Cubic HfPdAl from first principles

HfPdAl was derived from HfAuAl (I-4m2; itself made from Al2Cu by substitution) by replacing Au by Pd.

How was it computed?
Quantum ESPRESSO relaxed the cell in PBEsol, with GBRV 1.5 ultrasoft PBEsol pseudopotentials, cutoffs of 45 Ry for the orbitals and 360 Ry for the density, and Gaussian smearing of 0.1 eV. A copy was also relaxed with the machine-learned potential PET-OMat-S and optB88-vdW (VASP).

Computing times, on virtual CPUs of a shared server
Method | k-points | One run
PBEsol (Quantum ESPRESSO) | 12×12×12 | 80 s on 1 CPU
optB88-vdW (VASP) | 12×12×12 | not given
r2SCAN (VASP) | 12×12×12 | not given
PET-OMat-S | n/a | under 1 s on 1 CPU
One run is the wall time to compute the 3-atom cell from scratch, at fixed geometry with those k-points, plus any analysis of its bands, orbitals and charges, which differs between methods.

The density of states is a broadened average over interpolated bands, and can be 20% or more from the value at the Fermi level itself. PBEsol: This metal's shear constants change too much with the k-mesh or smearing to give. The Fermi velocity is from interpolated bands, which at times puts it 10 to 20% too low.

Where are the atoms?
data_HfPdAl
_symmetry_space_group_name_H-M 'F-43m'
_symmetry_Int_Tables_number 216
_cell_length_a 6.14
_cell_length_b 6.14
_cell_length_c 6.14
_cell_angle_alpha 90
_cell_angle_beta 90
_cell_angle_gamma 90
loop_
_atom_site_label
_atom_site_fract_x
_atom_site_fract_y
_atom_site_fract_z
Al1 0.25 0.25 0.75
Hf1 0.25 0.25 0.25
Pd1 0 0 0.5

What does the calculation predict?
Formation energy (eV/atom): PBEsol gives −0.504, PET-OMat-S gives −0.532, optB88-vdW gives −0.536
Volume per atom (Å³): PBEsol gives 19.29, PET-OMat-S gives 19.84, optB88-vdW gives 19.81
Bulk modulus (GPa): PBEsol gives 130, PET-OMat-S gives 108
Density of states at E_F (states/eV per atom): PBEsol gives 1.78, optB88-vdW gives 1.79
Highest phonon at Γ (cm⁻¹): PBEsol gives 247, PET-OMat-S gives 225, optB88-vdW gives 234
Mean Fermi velocity (10⁵ m/s): PBEsol gives 1.5, optB88-vdW gives 1.5

It has no band gap in PBEsol.

What is known of its stability?
At 0 K, PBEsol finds no imaginary vibration at the zone centre.